Relaxed structures: TiCl2

Sheets with different numbers of (100) layers were taken from layered TiCl2, stacked as in the bulk. Each sheet stands free in vacuum, and its atoms and in-plane lattice relaxed.

TiCl2 (C2/m), relaxed in HSE06+D3 (VASP):
{"group": "C2/m", "cell": {"a": 13.037, "b": 3.197, "c": 5.837, "beta": 101.25}, "sites": [["Cl", "4i", 0.1131, 0.5, 0.3522], ["Cl", "4i", 0.1453, 0, 0.8706], ["Ti", "4i", 0.2485, 0, 0.3077]]}

TiCl2 (C2/m), relaxed in rev-vdW-DF2 (VASP):
{"group": "C2/m", "cell": {"a": 12.777, "b": 3.215, "c": 5.835, "beta": 101.43}, "sites": [["Cl", "4i", 0.1095, 0.5, 0.3532], ["Cl", "4i", 0.1416, 0, 0.8711], ["Ti", "4i", 0.2478, 0, 0.3027]]}

TiCl2 (C2/m), relaxed in r2SCAN+D3(BJ) (VASP):
{"group": "C2/m", "cell": {"a": 12.746, "b": 3.218, "c": 5.839, "beta": 101.21}, "sites": [["Cl", "4i", 0.1091, 0.5, 0.3525], ["Cl", "4i", 0.1421, 0, 0.8716], ["Ti", "4i", 0.2481, 0, 0.3045]]}

A sheet of TiCl2 (C2/m), 1 layer, relaxed in HSE06+D3 (VASP):
6
Lattice="5.842 0 0 0 3.1974 0 0 0 16.52" pbc="T T F"
Cl 1.774 1.599 6.502
Cl 4.714 0 6.918
Ti 1.166 0 8.24
Ti 3.404 1.599 8.28
Cl 5.699 1.599 9.602
Cl 2.796 0 10.018

A sheet of TiCl2 (C2/m), 1 layer, relaxed in rev-vdW-DF2 (VASP):
6
Lattice="5.8317 0 0 0 3.2106 0 0 0 16.52" pbc="T T F"
Cl 1.787 1.605 6.494
Cl 4.718 0 6.901
Ti 1.136 0 8.23
Ti 3.426 1.605 8.29
Cl 5.676 1.605 9.619
Cl 2.775 0 10.026

A sheet of TiCl2 (C2/m), 1 layer, relaxed in r2SCAN+D3(BJ) (VASP):
6
Lattice="5.8446 0 0 0 3.2187 0 0 0 16.52" pbc="T T F"
Cl 1.78 1.609 6.49
Cl 4.723 0 6.908
Ti 1.149 0 8.234
Ti 3.423 1.609 8.286
Cl 5.694 1.609 9.612
Cl 2.793 0 10.03

A sheet of TiCl2 (C2/m), 2 layers, relaxed in HSE06+D3 (VASP):
12
Lattice="5.8387 0 0 0 3.1961 0 0 0 22.7829" pbc="T T F"
Cl 1.776 1.598 6.403
Cl 4.713 0 6.818
Ti 1.168 0 8.141
Ti 3.405 1.598 8.181
Cl 5.695 1.598 9.5
Cl 2.799 0 9.914
Cl 0.498 0 12.868
Cl 3.44 1.598 13.282
Ti 2.129 0 14.642
Ti 5.731 1.598 14.602
Cl 4.422 0 15.964
Cl 1.521 1.598 16.38

A sheet of TiCl2 (C2/m), 2 layers, relaxed in rev-vdW-DF2 (VASP):
12
Lattice="5.8319 0 0 0 3.2119 0 0 0 22.7829" pbc="T T F"
Cl 1.784 1.606 6.47
Cl 4.716 0 6.876
Ti 1.134 0 8.206
Ti 3.424 1.606 8.264
Cl 5.673 1.606 9.595
Cl 2.777 0 9.998
Cl 0.516 0 12.785
Cl 3.452 1.606 13.188
Ti 5.701 1.606 14.518
Ti 2.159 0 14.577
Cl 4.409 0 15.907
Cl 1.508 1.606 16.313

A sheet of TiCl2 (C2/m), 2 layers, relaxed in r2SCAN+D3(BJ) (VASP):
12
Lattice="5.8407 0 0 0 3.2177 0 0 0 22.7829" pbc="T T F"
Cl 1.779 1.609 6.467
Cl 4.721 0 6.884
Ti 1.149 0 8.211
Ti 3.422 1.609 8.262
Cl 5.689 1.609 9.587
Cl 2.795 0 10.002
Cl 0.503 0 12.781
Cl 3.449 1.609 13.196
Ti 5.716 1.609 14.52
Ti 2.149 0 14.572
Cl 4.417 0 15.899
Cl 1.519 1.609 16.316
